Relaxed structures: Sc3Co2Zn3

In Sc3Co2Zn3, one Zn atom in 9 was replaced by Al or In. All runs used one cell of 24 atoms, in which the atoms and the lattice relaxed.

Sc3Co2Zn3 (P31m), relaxed in r2SCAN:
{"group": "P31m", "cell": {"a": 6.697, "c": 3.336}, "sites": [["Co", "2b", "1/3", "2/3", 0.5001], ["Sc", "3c", 0, 0.5824, 0.9999], ["Zn", "3c", 0, 0.2319, 0.5]]}

Sc3Co2Zn3 (P31m), relaxed in PBEsol:
{"group": "P31m", "cell": {"a": 6.634, "c": 3.321}, "sites": [["Co", "2b", "1/3", "2/3", 0.4999], ["Sc", "3c", 0, 0.4175, 0.0001], ["Zn", "3c", 0, 0.7678, 0.5]]}

Sc3Co2Zn3 (P31m), relaxed in HISS (doubtful: it relaxed to a cell whose proportions differ from the given one's by over 8%):
{"group": "P31m", "cell": {"a": 6.928, "c": 3.146}, "sites": [["Co", "2b", "1/3", "2/3", 0.4999], ["Sc", "3c", 0, 0.5771, 0.0001], ["Zn", "3c", 0, 0.2278, 0.5]]}

Sc3Co2Zn3 (P31m), relaxed in HSE06 (doubtful: it relaxed to a cell whose proportions differ from the given one's by over 8%):
{"group": "P31m", "cell": {"a": 6.943, "c": 3.15}, "sites": [["Co", "2b", "1/3", "2/3", 0.5001], ["Sc", "3c", 0, 0.4226, 0.9999], ["Zn", "3c", 0, 0.771, 0.5]]}

Al substituting for Zn in Sc3Co2Zn3 (P31m), 1 in 9, relaxed in r2SCAN:
24
Lattice="6.706 0.0007 3.3435 -3.353 5.8076 3.3448 -3.3536 -5.8072 3.3435" pbc="T T T"
Zn -0.798 -1.362 1.668
Zn 1.579 0.01 1.668
Al -0.783 1.357 1.7
Sc -1.932 -3.381 3.349
Sc 1.407 -2.438 3.326
Sc 3.894 -0.017 3.349
Sc -1.968 3.409 3.349
Sc -2.829 -0.019 3.354
Sc 1.431 2.441 3.354
Zn -0.784 1.358 4.909
Co 0.032 -3.855 5.015
Co -3.354 -1.984 5.033
Co 3.322 -1.955 5.015
Zn -0.776 -1.343 5.008
Zn 1.551 0.001 5.008
Co -3.376 1.949 4.997
Co 3.395 1.912 5.033
Co 0 3.898 4.997
Sc 1.386 -2.401 6.701
Sc -2.776 0.015 6.676
Sc 1.375 2.412 6.676
Zn -0.787 -1.35 8.371
Zn 1.563 0.006 8.371
Zn -0.779 1.349 8.44

Al substituting for Zn in Sc3Co2Zn3 (P31m), 1 in 9, relaxed in PBEsol:
24
Lattice="6.6448 0.0031 3.3278 -3.3206 5.7514 3.3294 -3.3251 -5.753 3.3278" pbc="T T T"
Zn -0.789 -1.352 1.662
Zn 1.566 0.007 1.662
Al -0.777 1.345 1.684
Sc -1.917 -3.348 3.331
Sc 1.395 -2.416 3.314
Sc -2.805 -0.019 3.334
Sc 3.857 -0.014 3.331
Sc 1.419 2.42 3.334
Sc -1.949 3.376 3.337
Zn -0.775 1.343 4.897
Co 0.022 -3.821 4.991
Co -3.326 -1.954 5.008
Co 3.298 -1.93 4.991
Zn -0.771 -1.329 4.976
Zn 1.536 0.003 4.976
Co -3.337 1.921 4.978
Co 3.356 1.904 5.008
Co 0.004 3.85 4.978
Sc 1.371 -2.374 6.663
Sc -2.749 0.013 6.65
Sc 1.364 2.387 6.65
Zn -0.779 -1.338 8.338
Zn 1.548 0.006 8.338
Zn -0.772 1.337 8.399

Al substituting for Zn in Sc3Co2Zn3 (P31m), 1 in 9, relaxed in HISS (doubtful: it relaxed to a cell whose proportions differ from the given one's by over 8%):
24
Lattice="6.9272 -0.0111 3.1474 -3.4748 6.0186 3.1505 -3.454 -6.0047 3.1474" pbc="T T T"
Zn -0.797 -1.368 1.578
Zn 1.583 0.006 1.578
Al -0.816 1.414 1.577
Sc -1.977 -3.466 3.149
Sc 1.481 -2.565 3.147
Sc 3.99 -0.021 3.149
Sc -2.946 -0.005 3.15
Sc 1.478 2.549 3.15
Sc -2.018 3.495 3.161
Zn -0.797 1.381 4.65
Co 0.014 -4.015 4.718
Co -3.462 -2.039 4.729
Co 3.47 -2.019 4.718
Zn -0.789 -1.36 4.709
Zn 1.572 0.004 4.709
Co -3.471 1.999 4.721
Co 3.497 1.979 4.729
Co 0.005 4.006 4.721
Sc 1.447 -2.506 6.287
Sc -2.912 0.011 6.294
Sc 1.447 2.527 6.294
Zn -0.796 -1.367 7.879
Zn 1.582 0.005 7.879
Zn -0.802 1.389 7.944

Al substituting for Zn in Sc3Co2Zn3 (P31m), 1 in 9, relaxed in HSE06 (doubtful: it relaxed to a cell whose proportions differ from the given one's by over 8%):
24
Lattice="6.9333 -0.0118 3.1581 -3.4782 6.0245 3.1606 -3.4564 -6.0103 3.1581" pbc="T T T"
Zn -0.802 -1.374 1.583
Zn 1.591 0.007 1.583
Al -0.817 1.416 1.585
Sc -1.983 -3.473 3.16
Sc 1.48 -2.564 3.157
Sc -2.945 -0.003 3.161
Sc 4 -0.019 3.16
Sc 1.475 2.55 3.161
Sc -2.02 3.498 3.171
Co 0.013 -4.017 4.734
Co -3.468 -2.045 4.744
Co 3.472 -2.02 4.734
Zn -0.793 -1.368 4.724
Zn 1.581 0.003 4.724
Zn -0.801 1.387 4.667
Co -3.477 2.004 4.737
Co 3.505 1.98 4.744
Co 0.003 4.013 4.737
Sc 1.449 -2.509 6.31
Sc -2.911 0.01 6.314
Sc 1.447 2.526 6.314
Zn -0.799 -1.374 7.906
Zn 1.589 0.005 7.906
Zn -0.806 1.395 7.965

In substituting for Zn in Sc3Co2Zn3 (P31m), 1 in 9, relaxed in r2SCAN:
24
Lattice="6.7753 0.0248 3.3311 -3.3701 5.8372 3.339 -3.4091 -5.8552 3.3311" pbc="T T T"
Zn -0.875 -1.47 1.619
Zn 1.711 0.022 1.619
In -0.733 1.27 1.71
Sc -1.931 -3.386 3.345
Sc 1.408 -2.439 3.277
Sc -2.909 -0.046 3.342
Sc 3.898 -0.02 3.345
Sc 1.495 2.497 3.342
Sc -1.982 3.433 3.342
Zn -0.792 1.371 4.878
Co 0.093 -3.837 5.011
Co 3.277 -1.999 5.011
Co -3.362 -1.914 5.022
Zn -0.78 -1.333 4.967
Zn 1.544 0.009 4.967
Co -3.405 1.968 4.969
Co 3.338 1.955 5.022
Co -0.002 3.932 4.969
Sc 1.37 -2.373 6.713
Sc -2.762 0.025 6.65
Sc 1.359 2.405 6.65
Zn -0.818 -1.366 8.404
Zn 1.592 0.025 8.404
Zn -0.78 1.352 8.434

In substituting for Zn in Sc3Co2Zn3 (P31m), 1 in 9, relaxed in PBEsol:
24
Lattice="6.7171 0.0236 3.3089 -3.3407 5.7862 3.3141 -3.379 -5.8054 3.3089" pbc="T T T"
Zn -0.845 -1.449 1.62
Zn 1.678 0.007 1.62
In -0.735 1.272 1.683
Sc -1.92 -3.358 3.317
Sc 1.403 -2.43 3.276
Sc -2.879 -0.039 3.316
Sc 3.868 -0.017 3.317
Sc 1.473 2.474 3.316
Sc -1.963 3.4 3.32
Zn -0.776 -1.325 4.928
Zn 1.535 0.009 4.928
Zn -0.784 1.357 4.861
Co -3.364 1.935 4.941
Co 0.006 3.881 4.941
Co 0.051 -3.822 4.974
Co 3.285 -1.956 4.974
Co -3.339 -1.893 4.986
Co 3.309 1.945 4.986
Sc 1.362 -2.359 6.644
Sc -2.745 0.02 6.612
Sc 1.355 2.387 6.612
Zn -0.806 -1.352 8.34
Zn 1.574 0.021 8.34
Zn -0.776 1.344 8.368

In substituting for Zn in Sc3Co2Zn3 (P31m), 1 in 9, relaxed in HISS (doubtful: it relaxed to a cell whose proportions differ from the given one's by over 8%):
24
Lattice="6.9901 0.0248 3.1509 -3.4755 6.0197 3.1539 -3.5165 -6.0412 3.1509" pbc="T T T"
Zn -0.839 -1.466 1.567
Zn 1.689 -0.007 1.567
In -0.757 1.311 1.582
Sc 1.48 -2.563 3.148
Sc -2.006 -3.475 3.151
Sc -3.001 -0.018 3.161
Sc 4.013 -0.001 3.151
Sc 1.516 2.59 3.161
Sc -2.016 3.491 3.169
Co -0.005 -4.001 4.728
Co -3.512 -1.996 4.733
Co 3.468 -1.996 4.728
Zn -0.808 -1.374 4.699
Zn 1.594 0.013 4.699
Zn -0.797 1.38 4.678
Co -3.499 2.02 4.724
Co 3.484 2.043 4.733
Co 0.001 4.04 4.724
Sc 1.441 -2.495 6.292
Sc -2.917 0.01 6.296
Sc 1.45 2.531 6.296
Zn -0.818 -1.391 7.911
Zn 1.614 0.013 7.911
Zn -0.796 1.379 7.931

In substituting for Zn in Sc3Co2Zn3 (P31m), 1 in 9, relaxed in HSE06 (doubtful: it relaxed to a cell whose proportions differ from the given one's by over 8%):
24
Lattice="7.0033 0.0276 3.1569 -3.4801 6.0277 3.1609 -3.5255 -6.0512 3.1569" pbc="T T T"
Zn -0.849 -1.478 1.569
Zn 1.705 -0.004 1.569
In -0.755 1.308 1.59
Sc -2.014 -3.484 3.159
Sc 1.479 -2.562 3.152
Sc -3.007 -0.018 3.168
Sc 4.024 0.002 3.159
Sc 1.519 2.596 3.168
Sc -2.018 3.496 3.175
Co -0.004 -4.001 4.737
Co -3.521 -1.999 4.742
Co 3.468 -1.997 4.737
Zn -0.813 -1.381 4.707
Zn 1.603 0.014 4.707
Zn -0.8 1.385 4.69
Co -3.506 2.026 4.734
Co 3.491 2.049 4.742
Co -0.001 4.049 4.734
Sc 1.442 -2.497 6.307
Sc -2.918 0.008 6.307
Sc 1.452 2.531 6.307
Zn -0.823 -1.397 7.93
Zn 1.622 0.014 7.93
Zn -0.801 1.387 7.942
